Crystal record: Ti4Ir3PtGe4 (P-43m)

This crystal was built from TiPtGe (F-43m) by replacing 75% of the Pt by Ir in an ordered pattern.

Method
Structure relaxed by r2SCAN in the program VASP. Relaxed separately: PBEsol (Quantum ESPRESSO).

Computing times, on virtual CPUs of a shared Intel Xeon server
Method | k-points | One run
r2SCAN (VASP) | 5×5×5 | not given
PBEsol (Quantum ESPRESSO) | 5×5×5 | 2 min on 6 CPUs
MN12-L (VASP) | 5×5×5 | not given
HSE06 (VASP) | 6×6×6 | not given
PBEsol+DMFT (w2dynamics) | 6×6×6 | not given
One run is the wall time to compute the 12-atom cell from scratch, at fixed geometry with those k-points, plus any analysis of its bands, orbitals and charges, which differs between methods. HSE06 (VASP) takes its exact exchange from every second k-point along each axis. DMFT's k-points and times are for primitive cells, which can have fewer atoms, and one run covers its bands and all the iterations of its loop.

The thermal expansion is from quasi-harmonic theory to first order, for the perfect crystal. Against 74 measured crystals, r2SCAN's mean coefficient was typically 10% off, and one time in ten 30% or more. PBEsol's was no worse, at 9% and 21%. The phonons were computed in supercells, with k-meshes of their own and a smearing of 0.3 eV. The learned potential's expansion is only a rough guide: typically 10% off PBEsol's, and at times a third or more. A metal's electrons add a small part, which the learned potential leaves out. The heat capacity is that of harmonic phonons and any free electrons at the static lattice, with the work of expansion. Against 65 measured crystals, the heat capacity in r2SCAN or PBEsol was typically 1.5% off, and one time in ten 5% or more.

Properties
Property | Method and value
Formation energy (eV/atom) | r2SCAN gives −0.811, PBEsol gives −0.703
Volume per atom (Å³) | r2SCAN gives 17.42, PBEsol gives 17.13
Mean linear thermal expansion coefficient at 300 K (10⁻⁶/K) | r2SCAN gives 7.19
Heat capacity at constant pressure at 300 K (J/(K·mol of atoms)) | r2SCAN gives 24.4

It has no band gap in r2SCAN. It has none in HSE06 either. Dynamical mean-field theory (PBEsol+DMFT in w2dynamics; U = 3.7 eV and J = 0.57 eV on Ti d) describes the paramagnet at 600 K. Such results depend on U and J. The paramagnet is a Fermi liquid. It has a mass enhancement of 1.1 and no large unscreened d moment.

Stability
At 0 K, r2SCAN finds no imaginary vibration at the zone centre.

Structure
The crystal is cubic (P-43m). Its primitive cell in extended XYZ format, in Å:
12
Lattice="0 5.935 0 0 0 5.935 5.935 0 0" pbc="T T T"
Ti 0.009 5.926 5.926
Ti 2.958 5.926 2.977
Ti 2.958 2.977 5.926
Ti 0.009 2.977 2.977
Ge 2.944 2.991 2.991
Ge 0.024 2.991 5.912
Ge 0.024 5.912 2.991
Ge 2.944 5.912 5.912
Ir 4.451 4.451 4.451
Ir 1.484 4.451 1.484
Ir 1.484 1.484 4.451
Pt 4.451 1.484 1.484